Relaxed structures: Ba2ZrTiO6

In Ba2ZrTiO6, every Ba atom was replaced by Sr or Pb. Each began in the structure of Ba2ZrTiO6, and the atoms and the lattice relaxed within its symmetry.

Pb2ZrTiO6 (P4/mmm), held on the lattice of Ba2ZrTiO6, relaxed in r2SCAN (VASP):
{"group": "P4/mmm", "cell": {"a": 5.784, "c": 4.127}, "sites": [["O", "1a", 0, 0, 0], ["O", "1c", 0.5, 0.5, 0], ["O", "4k", 0.2582, 0.2582, 0.5], ["Pb", "2f", 0, 0.5, 0], ["Ti", "1d", 0.5, 0.5, 0.5], ["Zr", "1b", 0, 0, 0.5]]}
